Relaxed structures: MoP

In MoP, one P atom in 18 was replaced by As, Te or Bi. All runs used one cell of 36 atoms, in which the atoms and the lattice relaxed.

As substituting for P in MoP (P3m1), 1 in 18, relaxed in PBE (VASP):
{"group": "R3m", "cell": {"a": 9.746, "c": 19.218}, "sites": [["As", "3a", 0, 0, 0.0278], ["Mo", "9b", 0.2193, 0.4386, 0.6101], ["Mo", "9b", 0.2195, 0.4389, 0.779], ["Mo", "9b", 0.2217, 0.1108, 0.611], ["Mo", "9b", 0.222, 0.4441, 0.9445], ["Mo", "9b", 0.2221, 0.4441, 0.1109], ["Mo", "9b", 0.2221, 0.1111, 0.778], ["P", "3a", 0, 0, 0.1939], ["P", "3a", 0, 0, 0.3607], ["P", "3a", 0, 0, 0.5271], ["P", "3a", 0, 0, 0.6948], ["P", "3a", 0, 0, 0.8623], ["P", "18c", 0.0011, 0.334, 0.1944], ["P", "18c", 0.0014, 0.3338, 0.3611]]}

Te substituting for P in MoP (P3m1), 1 in 18, relaxed in PBE (VASP):
{"group": "R3m", "cell": {"a": 9.805, "c": 19.273}, "sites": [["Mo", "9b", 0.2142, 0.4284, 0.2755], ["Mo", "9b", 0.2149, 0.4298, 0.4471], ["Mo", "9b", 0.2206, 0.1103, 0.2775], ["Mo", "9b", 0.2217, 0.4435, 0.611], ["Mo", "9b", 0.2219, 0.4437, 0.7772], ["Mo", "9b", 0.2221, 0.111, 0.445], ["P", "3a", 0, 0, 0.0267], ["P", "3a", 0, 0, 0.1924], ["P", "3a", 0, 0, 0.3622], ["P", "3a", 0, 0, 0.5307], ["P", "3a", 0, 0, 0.8603], ["P", "18c", 0.0032, 0.3351, 0.8611], ["P", "18c", 0.0045, 0.3341, 0.0278], ["Te", "3a", 0, 0, 0.6943]]}

Bi substituting for P in MoP (P3m1), 1 in 18, relaxed in PBE (VASP):
{"group": "R3m", "cell": {"a": 9.816, "c": 19.334}, "sites": [["Bi", "3a", 0, 0, 0.0279], ["Mo", "9b", 0.2119, 0.4239, 0.6079], ["Mo", "9b", 0.2126, 0.4251, 0.7816], ["Mo", "9b", 0.2201, 0.1101, 0.6107], ["Mo", "9b", 0.2214, 0.4427, 0.9444], ["Mo", "9b", 0.2217, 0.4433, 0.1104], ["Mo", "9b", 0.2222, 0.4444, 0.4451], ["P", "3a", 0, 0, 0.1931], ["P", "3a", 0, 0, 0.3596], ["P", "3a", 0, 0, 0.5251], ["P", "3a", 0, 0, 0.696], ["P", "3a", 0, 0, 0.8653], ["P", "18c", 0.0043, 0.3358, 0.1944], ["P", "18c", 0.0049, 0.3349, 0.3611]]}
